Relaxed structures: CsTe

In CsTe, every Cs atom was replaced by K or Rb. Each began in the structure of CsTe, and the atoms and the lattice relaxed within its symmetry.

CsTe (Pbam), relaxed in LDA (GPAW):
{"group": "Pbam", "cell": {"a": 5.86, "b": 11.121, "c": 4.905}, "sites": [["Cs", "4g", 0.1647, 0.1373, 0], ["Te", "4h", 0.1398, 0.3991, 0.5]]}

CsTe (Pbam), relaxed in OFR2 (VASP):
{"group": "Pbam", "cell": {"a": 6.058, "b": 11.473, "c": 4.967}, "sites": [["Cs", "4g", 0.168, 0.1371, 0], ["Te", "4h", 0.1377, 0.4021, 0.5]]}

KTe (Pbam), relaxed in r2SCAN (VASP):
{"group": "Pbam", "cell": {"a": 5.619, "b": 10.828, "c": 4.743}, "sites": [["K", "4g", 0.1764, 0.1323, 0], ["Te", "4h", 0.1481, 0.3928, 0.5]]}

KTe (Pbam), relaxed in LDA (GPAW):
{"group": "Pbam", "cell": {"a": 5.291, "b": 10.335, "c": 4.635}, "sites": [["K", "4g", 0.1772, 0.1307, 0], ["Te", "4h", 0.1558, 0.3872, 0.5]]}

RbTe (Pbam), relaxed in LDA (GPAW):
{"group": "Pbam", "cell": {"a": 5.554, "b": 10.65, "c": 4.777}, "sites": [["Rb", "4g", 0.1696, 0.1331, 0], ["Te", "4h", 0.1465, 0.3918, 0.5]]}

RbTe (Pbam), relaxed in OFR2 (VASP):
{"group": "Pbam", "cell": {"a": 5.753, "b": 10.98, "c": 4.824}, "sites": [["Rb", "4g", 0.1708, 0.134, 0], ["Te", "4h", 0.1436, 0.3955, 0.5]]}

RbTe (Pbam), held on the lattice of CsTe, relaxed in r2SCAN (VASP):
{"group": "Pbam", "cell": {"a": 6.211, "b": 11.731, "c": 5.058}, "sites": [["Rb", "4g", 0.1908, 0.1315, 0], ["Te", "4h", 0.1367, 0.4029, 0.5]]}

RbTe (Pbam), held on the lattice of CsTe, relaxed in PBEsol (VASP):
{"group": "Pbam", "cell": {"a": 6.032, "b": 11.397, "c": 4.973}, "sites": [["Rb", "4g", 0.1867, 0.1323, 0], ["Te", "4h", 0.1388, 0.3993, 0.5]]}

RbTe (Pbam), held on the lattice of CsTe, relaxed in LDA (GPAW):
{"group": "Pbam", "cell": {"a": 5.86, "b": 11.121, "c": 4.905}, "sites": [["Rb", "4g", 0.1793, 0.1326, 0], ["Te", "4h", 0.1401, 0.3968, 0.5]]}
